Relaxed structures: YNbO4

In YNbO4, every Y atom was replaced by Al, Sc, La or Lu. Each began in the structure of YNbO4, and the atoms and the lattice relaxed within its symmetry.

ScNbO4 (P2/c), held on the lattice of YNbO4, relaxed in PBEsol (VASP):
{"group": "P2/c", "cell": {"a": 5.09, "b": 5.395, "c": 5.281, "beta": 96.11}, "sites": [["Nb", "2e", 0, 0.1763, 0.75], ["O", "4g", 0.2096, 0.1107, 0.4518], ["O", "4g", 0.2713, 0.3886, 0.9005], ["Sc", "2f", 0.5, 0.3118, 0.25]]}
